Crystal record: K4MgNi3F12 (Im-3m)

The starting structure is that of K4MgCu3F12 (Im-3m), with Cu replaced by Ni.

Method
VASP relaxed the atoms and the lattice in PBE+U, with PBE PAW potentials (F, Mg, K_sv, Ni_pv), a 520 eV cutoff, Gaussian smearing of 0.05 eV, U = 6.2 eV on Ni d and 4×4×4 k-points along the computed cell's own vectors. r2SCAN was run once at that geometry, with no U, from the same starting spins. The spins are collinear and spin–orbit coupling is left out, so no moment has an orbital part. An atom's moment is the part within a sphere round it, so the atoms' moments needn't add up to the cell's. In a test, such moments on V to Ni lay typically 0.2 to 0.4 μB from measured ordered moments. In a test, a search of spin orders like the one below ended with antiparallel spins for three in four known antiferromagnets, and with parallel ones for seven in eight ferromagnets.

Computing times, on virtual CPUs of a shared Intel Xeon server
Method | k-points | Work | Runs | Total CPU time
PBE+U (VASP) | 4×4×4 | 1 cell of 20 atoms, relaxed | 5 | 82 min
r2SCAN (VASP) | 4×4×4 | 1 cell of 20 atoms, fixed geometry | 1 | 78 min
A total includes any relaxation, mostly from another method's geometry, and further runs for band edges, spin states, other properties or references, whose cells and meshes can differ.

The PBE+U formation energy is against the pure elements, each relaxed by the same method but with no U on Ni. It includes the fitted corrections of Wang et al. (2021) that the Materials Project uses: −0.462 eV for each F and −2.541 eV for each Ni. In a test on known compounds, such values lay typically 0.05 eV per atom from measured enthalpies, and over 0.18 in one case of ten. It doesn't show whether the crystal is stable against other compounds.

Structure
The crystal is cubic (Im-3m). Its 20-atom cell in extended XYZ format, in Å:
20
Lattice="-4.0595 4.0595 4.0595 4.0595 -4.0595 4.0595 4.0595 4.0595 -4.0595" pbc="T T T"
F 4.06 2.03 0
F 0 0 2.016
F 6.103 0 0
F 2.016 0 0
F 0 2.016 0
F 0 0 6.103
F 0 6.103 0
F 0 2.03 4.06
F 2.03 0 4.06
F 2.03 4.06 0
F 0 4.06 2.03
F 4.06 0 2.03
Mg 0 0 0
K 2.03 2.03 2.03
K 2.03 -2.03 2.03
K -2.03 2.03 2.03
K 2.03 2.03 -2.03
Ni 0 0 4.06
Ni 4.06 0 0
Ni 0 4.06 0

Spin moments in μB, in the same order of atoms:
PBE+U: 0.04 0.02 0.02 0.02 −0.02 0.02 −0.02 0.04 0.00 0.00 0.00 0.00 0.00 0.00 0.00 0.00 0.00 1.84 1.84 −1.83
r2SCAN: 0.06 0.03 0.03 0.03 −0.03 0.03 −0.03 0.06 0.00 0.00 0.00 0.00 0.00 0.00 0.00 0.00 0.00 1.76 1.76 −1.74

Results
Net spin moment of the 20-atom cell: PBE+U gives 2.00 μB, r2SCAN gives 2.00 μB
Formation energy: PBE+U gives −2.896 eV/atom
Volume: PBE+U gives 13.38 Å³ per atom

In PBE+U the state given has antiparallel spins that don't cancel, and a gap at the computed k-points. Its spins started with sizes of 3 μB on Ni. The crystal was first relaxed from a start with parallel spins, and one other pattern of signs was then tried at that geometry. That lay 21 meV per atom of Ni below the first state, so it was relaxed in its turn and is the one given. The first had parallel spins, with a net moment of 6.00 μB for this cell. An order that wasn't tried may lie lower. The relaxation kept the symmetry of the atoms and their starting spins. Any distortions of under 0.02 Å were then averaged out.